Relaxed structures: MoPO5

In MoPO5, one P atom in 4 was replaced by Si, Ge or Sn. All runs used one cell of 28 atoms, in which the atoms and the lattice relaxed.

MoPO5 (P4/n), spin-polarized, relaxed in PBEsol (VASP):
{"group": "P4/n", "origin": 2, "cell": {"a": 6.221, "c": 4.192}, "sites": [["Mo", "2c", 0.25, 0.25, 0.8029], ["O", "2c", 0.25, 0.25, 0.2067], ["O", "8g", 0.0557, 0.6944, 0.2884], ["P", "2b", 0.25, 0.75, 0.5]]}

Si substituting for P in MoPO5 (P4/n), 1 in 4, spin-polarized, relaxed in PBEsol (VASP):
{"group": "I-4", "cell": {"a": 8.876, "c": 8.427}, "sites": [["Mo", "8g", 0.2492, 0.2498, 0.5984], ["O", "8g", 0.077, 0.8822, 0.3562], ["O", "8g", 0.0781, 0.3829, 0.1443], ["O", "8g", 0.0792, 0.884, 0.8568], ["O", "8g", 0.0857, 0.3778, 0.6393], ["O", "8g", 0.2478, 0.252, 0.8969], ["P", "2c", 0, 0.5, 0.25], ["P", "4e", 0, 0, 0.2496], ["Si", "2d", 0, 0.5, 0.75]]}

Ge substituting for P in MoPO5 (P4/n), 1 in 4, spin-polarized, relaxed in PBEsol (VASP):
{"group": "I-4", "cell": {"a": 8.867, "c": 8.387}, "sites": [["Ge", "2d", 0, 0.5, 0.75], ["Mo", "8g", 0.2482, 0.7489, 0.4034], ["O", "8g", 0.0689, 0.8751, 0.3562], ["O", "8g", 0.0725, 0.3787, 0.1447], ["O", "8g", 0.0726, 0.877, 0.855], ["O", "8g", 0.0742, 0.3585, 0.6302], ["O", "8g", 0.2418, 0.254, 0.8942], ["P", "2c", 0, 0.5, 0.25], ["P", "4e", 0, 0, 0.251]]}

Sn substituting for P in MoPO5 (P4/n), 1 in 4, spin-polarized, relaxed in PBEsol (VASP):
{"group": "I-4", "cell": {"a": 8.892, "c": 8.484}, "sites": [["Mo", "8g", 0.2441, 0.7446, 0.4095], ["O", "8g", 0.0653, 0.8718, 0.3537], ["O", "8g", 0.0672, 0.3757, 0.1471], ["O", "8g", 0.0719, 0.8751, 0.8537], ["O", "8g", 0.0761, 0.3465, 0.6102], ["O", "8g", 0.2291, 0.2618, 0.891], ["P", "2c", 0, 0.5, 0.25], ["P", "4e", 0, 0, 0.2509], ["Sn", "2d", 0, 0.5, 0.75]]}
